Relaxed structures: NbIr3

In NbIr3, every Ir atom was replaced by Rh or W. Each began in the structure of NbIr3, and the atoms and the lattice relaxed within its symmetry.

NbW3 (Pm-3m), held on the lattice of NbIr3, relaxed in r2SCAN:
{"group": "Pm-3m", "cell": {"a": 3.899}, "sites": [["Nb", "1a", 0, 0, 0], ["W", "3c", 0, 0.5, 0.5]]}
